Crystal record: Li2BiNbO6 (R-3)

This crystal was modelled from Li2TaNbO6 (R-3; itself made from LiNbO3 by substitution) by replacing Ta by Bi.

Our DFT code relaxed the cell in PBEsol, with our DFT code's soft PAW datasets, plane waves to 420 eV, Gaussian smearing of 0.02 eV. That geometry also served for the hybrid PBE0 (our DFT code). A copy was also relaxed with the machine-learned potential PET-OMAD-S.

Computing times, on virtual CPUs of a shared Intel Xeon (Granite Rapids) server
Method | k-points | One run
PBEsol (our DFT code) | 6×6×6 | 36 s on 1 CPU
revTPSS (VASP) | 6×6×6 | not given
PBE0 (our DFT code) | 3×3×3 | 42 s on 1 CPU
PET-OMAD-S | n/a | under 1 s on 1 CPU
One run is the wall time to compute the 10-atom cell from scratch, at fixed geometry with those k-points, plus any analysis of its bands, orbitals and charges, which differs between methods.

The PBE0 k-mesh misses a band edge, which was reached by a step of 0.56 eV along the PBEsol bands. Spin-orbit coupling is left out of the properties listed below, though the crystal holds Bi. In PBEsol, the valence edge lies off the points of symmetry and was only roughly located, which at times puts the hole mass 10% or more off.

The crystal is trigonal, R-3 (No. 148, hexagonal axes), with a = 5.209 Å, c = 14.302 Å. Its sites are Li 6c (0, 0, 0.2855); O 18f (0.3675, 0.0028, 0.2565); Nb 3a (0, 0, 0); Bi 3b (0, 0, 1/2). Li has 6 O at 1.95 to 2.44 Å; Nb has 6 O at 1.98 Å; Bi has 6 O at 2.11 Å.

At 0 K, PBEsol finds no imaginary vibration at the zone centre.

Band gap (eV): PBEsol gives 1.49, PBE0 gives 3.57
Formation energy (eV/atom): PBEsol gives −1.924
Volume per atom (Å³): PBEsol gives 11.20, PET-OMAD-S gives 11.21
Bulk modulus (GPa): PBEsol gives 127, PET-OMAD-S gives 119
Harmonic-mean electron mass (m_e): PBEsol gives 0.697
Harmonic-mean hole mass (m_e): PBEsol gives 2.08
Shear modulus (GPa): PBEsol gives 78, PET-OMAD-S gives 72
Debye temperature from elasticity (K): PBEsol gives 526, PET-OMAD-S gives 509

In PBEsol the gap is indirect; the valence edge is mainly O p; the conduction edge is mainly O p and Bi s.